Relaxed structures: Sb2SeTe2

Biaxial strain was applied to a sheet of Sb2SeTe2 in its plane. Positive strain is tensile. Only the atoms relaxed in the strained cells.

A sheet of Sb2SeTe2, -1% biaxial strain in its plane, relaxed in PBE (VASP):
5
Lattice="4.1892 0 0 -2.0946 3.6279 0 0 0 20.2431" pbc="T T F"
Te 0 2.419 6.439
Sb 2.095 1.209 8.21
Te 0 0 10.267
Sb 0 2.419 12.325
Se 2.095 1.209 13.794

A sheet of Sb2SeTe2, -0.5% biaxial strain in its plane, relaxed in PBE (VASP):
5
Lattice="4.2103 0 0 -2.1052 3.6462 0 0 0 20.2431" pbc="T T F"
Te 0 2.431 6.456
Sb 2.105 1.215 8.219
Te 0 0 10.267
Sb 0 2.431 12.318
Se 2.105 1.215 13.775

A sheet of Sb2SeTe2, +0.5% biaxial strain in its plane, relaxed in PBE (VASP):
5
Lattice="4.2526 0 0 -2.1263 3.6829 0 0 0 20.2431" pbc="T T F"
Te 0 2.455 6.491
Sb 2.126 1.228 8.236
Te 0 0 10.267
Sb 0 2.455 12.303
Se 2.126 1.228 13.739

A sheet of Sb2SeTe2, +1% biaxial strain in its plane, relaxed in PBE (VASP):
5
Lattice="4.2738 0 0 -2.1369 3.7012 0 0 0 20.2431" pbc="T T F"
Te 0 2.467 6.508
Sb 2.137 1.234 8.245
Te 0 0 10.266
Sb 0 2.467 12.295
Se 2.137 1.234 13.72
